Relaxed structures: NaFeN

One point defect at a time was put into strained NaFeN: N vacancy; Na vacancy; Fe vacancy. The perfect cell has 24 atoms. Its lattice was held, and the atoms relaxed.

NaFeN (Cmc21), under -1% of biaxial strain in the (10-10) plane (on the ordered crystal's own axes), relaxed in PBE (VASP):
{"group": "Cmc2_1", "cell": {"a": 2.978, "b": 5.243, "c": 9.773}, "sites": [["Fe", "4a", 0, 0.4978, 0.9824], ["N", "4a", 0, 0.1665, 0.9349], ["Na", "4a", 0, 0.1686, 0.2381]]}

A neutral Na vacancy in NaFeN (Cmc21), under -1% of biaxial strain in the (10-10) plane (on the ordered crystal's own axes), 24-atom cell, spin-polarized, relaxed in PBE (VASP):
23
Lattice="5.9568 0 0 2.9784 0 5.2431 -2.9784 -9.7735 0" pbc="T T T"
Fe 0 -0.211 0.018
Fe 2.978 -0.18 0.012
N 1.495 -5.502 0.871
N 4.462 -5.502 0.871
Na 1.491 -2.568 0.888
Na 4.465 -2.568 0.888
Na 2.978 -7.441 1.73
N 5.957 -0.652 1.749
N 2.978 -0.605 1.752
Fe 1.479 -5.059 2.602
Fe 4.477 -5.059 2.602
Fe 1.483 -0.184 2.636
Fe 4.474 -0.184 2.636
N 2.978 -5.537 3.494
N 5.957 -5.499 3.505
Na 2.978 -2.573 3.503
Na 5.957 -2.57 3.505
Na 1.483 -7.44 4.359
Na 4.474 -7.44 4.359
N 4.465 -0.635 4.364
N 7.448 -0.635 4.364
Fe 2.978 -5.06 5.239
Fe 5.957 -5.039 5.232

A neutral Fe vacancy in NaFeN (Cmc21), under -1% of biaxial strain in the (10-10) plane (on the ordered crystal's own axes), 24-atom cell, spin-polarized, relaxed in PBE (VASP):
23
Lattice="5.9568 0 0 2.9784 0 5.2431 -2.9784 -9.7735 0" pbc="T T T"
Fe 0 -0.226 0.011
Fe 2.978 -0.193 0.017
Fe 2.978 -5.038 0.088
N 1.582 -5.633 0.92
N 4.375 -5.633 0.92
Na 1.502 -2.599 0.898
Na 4.455 -2.599 0.898
Na 2.978 -7.566 1.732
Na 0 -7.339 1.699
N 2.978 -0.661 1.753
N 5.957 -0.658 1.759
Fe 1.565 -5.039 2.55
Fe 4.392 -5.039 2.55
Fe 1.495 -0.201 2.643
Fe 4.462 -0.201 2.643
N 2.978 -5.638 3.347
N 5.957 -5.097 3.498
Na 2.978 -2.624 3.507
Na 5.957 -2.556 3.508
Na 1.523 -7.317 4.376
Na 4.433 -7.317 4.376
N 4.473 -0.677 4.376
N 7.441 -0.677 4.376
